Relaxed structures: C8H12O4

In C8H12O4, every O atom was replaced by S, Se or Te. Each began in the structure of C8H12O4, and the atoms and the lattice relaxed within its symmetry.

C8H12O4 (P-1), relaxed in rVV10 (our DFT code):
{"group": "P-1", "cell": {"a": 5.666, "b": 5.958, "c": 6.181, "alpha": 91.91, "beta": 111.32, "gamma": 100.42}, "sites": [["C", "2i", 0.0909, 0.7331, 0.9617], ["C", "2i", 0.168, 0.7289, 0.3849], ["C", "2i", 0.1927, 0.3764, 0.1559], ["C", "2i", 0.2464, 0.6421, 0.1879], ["H", "2i", 0.0394, 0.3291, 0.6521], ["H", "2i", 0.2138, 0.9171, 0.4117], ["H", "2i", 0.272, 0.3109, 0.3259], ["H", "2i", 0.2782, 0.6626, 0.5462], ["H", "2i", 0.2926, 0.3255, 0.0447], ["H", "2i", 0.4555, 0.133, 0.8221], ["O", "2i", 0.1955, 0.8945, 0.8871], ["O", "2i", 0.4812, 0.2774, 0.7529]]}

C8H12O4 (P-1), relaxed in vdW-DF3-opt2 (Quantum ESPRESSO):
{"group": "P-1", "cell": {"a": 5.67, "b": 5.936, "c": 6.17, "alpha": 92.15, "beta": 111.58, "gamma": 100.3}, "sites": [["C", "2i", 0.0904, 0.7326, 0.9625], ["C", "2i", 0.1664, 0.7274, 0.3842], ["C", "2i", 0.1929, 0.3758, 0.1551], ["C", "2i", 0.2462, 0.6414, 0.1882], ["H", "2i", 0.0425, 0.3333, 0.6545], ["H", "2i", 0.2103, 0.9177, 0.4114], ["H", "2i", 0.274, 0.3096, 0.3267], ["H", "2i", 0.2785, 0.6616, 0.5476], ["H", "2i", 0.2923, 0.3242, 0.0419], ["H", "2i", 0.4607, 0.1316, 0.8256], ["O", "2i", 0.196, 0.8941, 0.8889], ["O", "2i", 0.4829, 0.2763, 0.7516]]}

C8H12O4 (P-1), relaxed in PBEsol+D3(BJ) (SIESTA):
{"group": "P-1", "cell": {"a": 5.576, "b": 5.878, "c": 6.084, "alpha": 90.25, "beta": 111.25, "gamma": 101.37}, "sites": [["C", "2i", 0.0956, 0.7359, 0.9571], ["C", "2i", 0.1715, 0.727, 0.3845], ["C", "2i", 0.1944, 0.372, 0.1599], ["C", "2i", 0.2538, 0.6413, 0.1877], ["H", "2i", 0.046, 0.3282, 0.6567], ["H", "2i", 0.2269, 0.9219, 0.4139], ["H", "2i", 0.2744, 0.3025, 0.338], ["H", "2i", 0.2787, 0.6511, 0.5516], ["H", "2i", 0.297, 0.3191, 0.0444], ["H", "2i", 0.4429, 0.127, 0.828], ["O", "2i", 0.2052, 0.9013, 0.8781], ["O", "2i", 0.4727, 0.2773, 0.7549]]}

C8H12S4 (P-1), relaxed in HSE06+D3(BJ) (our DFT code):
{"group": "P-1", "cell": {"a": 6.549, "b": 6.681, "c": 6.877, "alpha": 96.19, "beta": 116.28, "gamma": 96.18}, "sites": [["C", "2i", 0.0709, 0.7025, 0.9728], ["C", "2i", 0.163, 0.6937, 0.3633], ["C", "2i", 0.1797, 0.3884, 0.1224], ["C", "2i", 0.2243, 0.6248, 0.1786], ["H", "2i", 0.0158, 0.3668, 0.6793], ["H", "2i", 0.1915, 0.8598, 0.401], ["H", "2i", 0.2439, 0.3454, 0.0044], ["H", "2i", 0.2736, 0.6372, 0.5109], ["H", "2i", 0.2781, 0.3274, 0.2706], ["H", "2i", 0.4973, 0.8446, 0.134], ["S", "2i", 0.1571, 0.8667, 0.857], ["S", "2i", 0.4678, 0.2863, 0.7206]]}

C8H12S4 (P-1), relaxed in PBEsol+D3(BJ) (SIESTA):
{"group": "P-1", "cell": {"a": 6.341, "b": 6.462, "c": 6.679, "alpha": 96.6, "beta": 117.2, "gamma": 95.1}, "sites": [["C", "2i", 0.0703, 0.7093, 0.9746], ["C", "2i", 0.1778, 0.6955, 0.3835], ["C", "2i", 0.1921, 0.3796, 0.1248], ["C", "2i", 0.2385, 0.6263, 0.1889], ["H", "2i", 0.0157, 0.3608, 0.6666], ["H", "2i", 0.2176, 0.8723, 0.4337], ["H", "2i", 0.2588, 0.337, 0.9968], ["H", "2i", 0.2903, 0.624, 0.5364], ["H", "2i", 0.2996, 0.3113, 0.2819], ["H", "2i", 0.4786, 0.8496, 0.1083], ["S", "2i", 0.1635, 0.8774, 0.8534], ["S", "2i", 0.4449, 0.2755, 0.714]]}

C8H12Se4 (P-1), relaxed in rVV10 (our DFT code):
{"group": "P-1", "cell": {"a": 6.547, "b": 6.781, "c": 7.94, "alpha": 105.95, "beta": 102.09, "gamma": 114.38}, "sites": [["C", "2i", 0.2442, 0.319, 0.4035], ["C", "2i", 0.3724, 0.3978, 0.6188], ["C", "2i", 0.4133, 0.353, 0.2976], ["C", "2i", 0.4641, 0.2291, 0.6505], ["H", "2i", 0.1011, 0.1326, 0.3421], ["H", "2i", 0.1549, 0.4234, 0.3857], ["H", "2i", 0.2867, 0.604, 0.8886], ["H", "2i", 0.3117, 0.0475, 0.5934], ["H", "2i", 0.4097, 0.7725, 0.4213], ["H", "2i", 0.4446, 0.717, 0.1989], ["Se", "2i", 0.1164, 0.3585, 0.7334], ["Se", "2i", 0.3365, 0.1145, 0.0827]]}

C8H12Se4 (P-1), relaxed in vdW-DF3-opt2 (Quantum ESPRESSO):
{"group": "P-1", "cell": {"a": 6.565, "b": 6.767, "c": 7.818, "alpha": 106.55, "beta": 102.33, "gamma": 113.46}, "sites": [["C", "2i", 0.1158, 0.0561, 0.7022], ["C", "2i", 0.1517, 0.0792, 0.3942], ["C", "2i", 0.1752, 0.4197, 0.6571], ["C", "2i", 0.2391, 0.2193, 0.6152], ["H", "2i", 0.019, 0.6512, 0.4155], ["H", "2i", 0.2225, 0.9529, 0.3685], ["H", "2i", 0.2257, 0.5134, 0.8133], ["H", "2i", 0.2301, 0.2033, 0.3304], ["H", "2i", 0.2719, 0.549, 0.6036], ["H", "2i", 0.4264, 0.7294, 0.1276], ["Se", "2i", 0.2577, 0.0318, 0.9117], ["Se", "2i", 0.4038, 0.6304, 0.2801]]}

C8H12Se4 (P-1), relaxed in r2SCAN+D3(BJ) (our DFT code):
{"group": "P-1", "cell": {"a": 6.632, "b": 6.928, "c": 7.678, "alpha": 108.19, "beta": 99.82, "gamma": 113.21}, "sites": [["C", "2i", 0.1153, 0.0526, 0.7007], ["C", "2i", 0.1446, 0.0774, 0.3878], ["C", "2i", 0.1658, 0.4101, 0.6645], ["C", "2i", 0.2311, 0.2143, 0.6125], ["H", "2i", 0.021, 0.6569, 0.4004], ["H", "2i", 0.2133, 0.9547, 0.3559], ["H", "2i", 0.217, 0.5004, 0.8218], ["H", "2i", 0.2178, 0.197, 0.3235], ["H", "2i", 0.256, 0.5342, 0.609], ["H", "2i", 0.4352, 0.7429, 0.1502], ["Se", "2i", 0.2561, 0.017, 0.8969], ["Se", "2i", 0.4237, 0.6398, 0.2961]]}

C8H12Se4 (P-1), relaxed in HSE06+D3(BJ) (our DFT code):
{"group": "P-1", "cell": {"a": 6.573, "b": 6.878, "c": 7.729, "alpha": 108.14, "beta": 100.51, "gamma": 113.02}, "sites": [["C", "2i", 0.1169, 0.0554, 0.7007], ["C", "2i", 0.1457, 0.0772, 0.3904], ["C", "2i", 0.1675, 0.4127, 0.6626], ["C", "2i", 0.2332, 0.2164, 0.6128], ["H", "2i", 0.022, 0.6552, 0.4001], ["H", "2i", 0.2157, 0.9543, 0.3601], ["H", "2i", 0.2183, 0.196, 0.3254], ["H", "2i", 0.224, 0.5077, 0.8192], ["H", "2i", 0.2545, 0.5347, 0.6045], ["H", "2i", 0.4212, 0.7257, 0.1429], ["Se", "2i", 0.2579, 0.0239, 0.899], ["Se", "2i", 0.4197, 0.6369, 0.2956]]}
